Relaxed structures: Hf2ZrTiN4

In Hf2ZrTiN4, one N atom in 16 (next to 1 Hf, 1 Ti and 4 Zr) was replaced by C or S. All runs used one cell of 32 atoms, in which the atoms and the lattice relaxed.

Hf2ZrTiN4 (P4mm), relaxed in r2SCAN (VASP):
{"group": "P4mm", "cell": {"a": 3.168, "c": 8.964}, "sites": [["Hf", "1a", 0, 0, 0.2514], ["Hf", "1b", 0.5, 0.5, 0.9906], ["N", "1a", 0, 0, 0.5025], ["N", "1a", 0, 0, 0.9976], ["N", "1b", 0.5, 0.5, 0.2465], ["N", "1b", 0.5, 0.5, 0.7532], ["Ti", "1a", 0, 0, 0.7484], ["Zr", "1b", 0.5, 0.5, 0.5098]]}

C substituting for N (next to 1 Hf, 1 Ti and 4 Zr) in Hf2ZrTiN4 (P4mm), 1 in 16, relaxed in r2SCAN (VASP):
{"group": "I4mm", "cell": {"a": 6.351, "c": 17.95}, "sites": [["C", "2a", 0, 0, 0.2477], ["Hf", "2a", 0, 0, 0.372], ["Hf", "2a", 0, 0, 0.8726], ["Hf", "4b", 0, 0.5, 0.3754], ["Hf", "8c", 0.2494, 0.2494, 0.5049], ["N", "2a", 0, 0, 0.0005], ["N", "2a", 0, 0, 0.5018], ["N", "2a", 0, 0, 0.7493], ["N", "4b", 0, 0.5, 0.0009], ["N", "4b", 0, 0.5, 0.2489], ["N", "8c", 0.2489, 0.2489, 0.8772], ["N", "8c", 0.2498, 0.2498, 0.6232], ["Ti", "2a", 0, 0, 0.1291], ["Ti", "2a", 0, 0, 0.6279], ["Ti", "4b", 0, 0.5, 0.1238], ["Zr", "8c", 0.249, 0.249, 0.2449]]}

C substituting for N (next to 1 Hf, 1 Ti and 4 Zr) in Hf2ZrTiN4 (P4mm), 1 in 16, relaxed in PBEsol (Quantum ESPRESSO):
{"group": "I4mm", "cell": {"a": 6.317, "c": 17.828}, "sites": [["C", "2a", 0, 0, 0.247], ["Hf", "2a", 0, 0, 0.3726], ["Hf", "2a", 0, 0, 0.873], ["Hf", "4b", 0, 0.5, 0.3751], ["Hf", "8c", 0.2497, 0.2497, 0.5044], ["N", "2a", 0, 0, 0.0013], ["N", "2a", 0, 0, 0.5027], ["N", "2a", 0, 0, 0.7481], ["N", "4b", 0, 0.5, 0.0018], ["N", "4b", 0, 0.5, 0.2478], ["N", "8c", 0.2493, 0.2493, 0.8767], ["N", "8c", 0.2497, 0.2497, 0.6238], ["Ti", "2a", 0, 0, 0.1281], ["Ti", "2a", 0, 0, 0.6273], ["Ti", "4b", 0, 0.5, 0.1243], ["Zr", "8c", 0.2495, 0.2495, 0.2455]]}

S substituting for N (next to 1 Hf, 1 Ti and 4 Zr) in Hf2ZrTiN4 (P4mm), 1 in 16, relaxed in r2SCAN (VASP):
{"group": "I4mm", "cell": {"a": 6.415, "c": 18.065}, "sites": [["Hf", "2a", 0, 0, 0.3844], ["Hf", "2a", 0, 0, 0.8775], ["Hf", "4b", 0, 0.5, 0.3735], ["Hf", "8c", 0.2488, 0.2488, 0.0051], ["N", "2a", 0, 0, 0.5037], ["N", "2a", 0, 0, 0.7492], ["N", "2a", 0, 0, 0.9995], ["N", "4b", 0, 0.5, 0.0007], ["N", "4b", 0, 0.5, 0.2491], ["N", "8c", 0.2482, 0.2482, 0.6228], ["N", "8c", 0.2496, 0.2496, 0.3778], ["S", "2a", 0, 0, 0.2475], ["Ti", "2a", 0, 0, 0.1154], ["Ti", "2a", 0, 0, 0.6233], ["Ti", "4b", 0, 0.5, 0.1267], ["Zr", "8c", 0.2339, 0.2339, 0.7442]]}

S substituting for N (next to 1 Hf, 1 Ti and 4 Zr) in Hf2ZrTiN4 (P4mm), 1 in 16, relaxed in PBEsol (Quantum ESPRESSO):
{"group": "I4mm", "cell": {"a": 6.378, "c": 17.943}, "sites": [["Hf", "2a", 0, 0, 0.3838], ["Hf", "2a", 0, 0, 0.8771], ["Hf", "4b", 0, 0.5, 0.3737], ["Hf", "8c", 0.2493, 0.2493, 0.0046], ["N", "2a", 0, 0, 0.0002], ["N", "2a", 0, 0, 0.5045], ["N", "2a", 0, 0, 0.7482], ["N", "4b", 0, 0.5, 0.0017], ["N", "4b", 0, 0.5, 0.248], ["N", "8c", 0.2484, 0.2484, 0.6234], ["N", "8c", 0.2499, 0.2499, 0.3772], ["S", "2a", 0, 0, 0.2469], ["Ti", "2a", 0, 0, 0.1159], ["Ti", "2a", 0, 0, 0.6234], ["Ti", "4b", 0, 0.5, 0.1264], ["Zr", "8c", 0.2346, 0.2346, 0.745]]}
